Tetragonal TiPdZn2 from first principles

This crystal was modelled from TiNiZn2 (P4/mmm; itself made from NiZn by substitution) by replacing Ni by Pd.

How was it computed?
PBEsol: plane-wave DFT (VASP), gave the structure
SevenNet-0: machine-learned potential, relaxed for itself
r2SCAN: meta-GGA DFT (VASP), at the PBEsol geometry

Computing times, on virtual CPUs of a shared server
Method | k-points | One run
PBEsol (VASP) | 14×14×6 | 66 s on 1 CPU
r2SCAN (VASP) | 14×14×6 | 2.4 min on 4 CPUs
SevenNet-0 | n/a | under 1 s on 1 CPU
One run is the wall time to compute the 4-atom cell from scratch, at fixed geometry with those k-points, plus any analysis of its bands, orbitals and charges, which differs between methods.

The density of states is a broadened average over interpolated bands, and can be 20% or more from the value at the Fermi level itself. The Fermi velocity is from interpolated bands, which at times puts it 10 to 20% too low.

What does the calculation predict?
Property | PBEsol | SevenNet-0 | r2SCAN
Formation energy (eV/atom) | −0.349 | −0.421 | n/a
Volume per atom (Å³) | 14.39 | 15.17 | n/a
Bulk modulus (GPa) | n/a | 137 | n/a
Density of states at E_F (states/eV per atom) | 0.81 | n/a | 0.74
Mean Fermi velocity (10⁵ m/s) | 3.5 | n/a | 3.6

It has no band gap in PBEsol.

What is known of its stability?
At 0 K, SevenNet-0 finds it unstable, with imaginary vibration in a supercell of 64 atoms (down to 34i cm⁻¹).

Where are the atoms?
The crystal is tetragonal (P4/mmm). Its primitive cell in POSCAR format:
TiPdZn2
1.0
2.9947 0 0
0 2.9947 0
0 0 6.4185
Ti Pd Zn
1 1 2
Direct
0 0 0
0 0 0.5
0.5 0.5 0.2667
0.5 0.5 0.7333